CaBeZnGe2 (P4/nmm)

The starting structure is that of CaBe2Ge2 (P4/nmm), with half of the Be replaced by Zn in one ordered arrangement.

We optimised the atoms and lattice with plane-wave LDA in Quantum ESPRESSO, keeping the symmetry. For comparison we relaxed it with the machine-learned potential PET-MAD-S 1.6.

Computing times, on virtual CPUs of a shared server
Method | k-points | One run
LDA (Quantum ESPRESSO) | 9×9×4 | 80 s on 8 CPUs
PET-MAD-S 1.6 | n/a | under 1 s on 1 CPU
One run is the wall time to compute the 10-atom cell from scratch, at fixed geometry with those k-points, plus any analysis of its bands, orbitals and charges, which differs between methods.

The density of states is a broadened average over interpolated bands, and can be 20% or more from the value at the Fermi level itself.

The crystal is tetragonal (P4/nmm). Its primitive cell in extended XYZ format, in Å:
10
Lattice="4.0413 0 0 0 4.0413 0 0 0 9.9365" pbc="T T T"
Be 0 2.021 8.679
Be 2.021 0 1.258
Ca 2.021 0 7.522
Ca 0 2.021 2.415
Zn 2.021 2.021 4.968
Zn 0 0 4.968
Ge 2.021 2.021 0
Ge 0 0 0
Ge 2.021 0 3.477
Ge 0 2.021 6.46

Formation energy (eV/atom): LDA gives −0.384, PET-MAD-S 1.6 gives −0.349
Volume per atom (Å³): LDA gives 16.23, PET-MAD-S 1.6 gives 17.33
Bulk modulus (GPa): PET-MAD-S 1.6 gives 69
Density of states at E_F (states/eV per atom): LDA gives 0.18

It has no band gap in LDA.

At 0 K, PET-MAD-S 1.6 finds no imaginary vibration in a supercell of 40 atoms.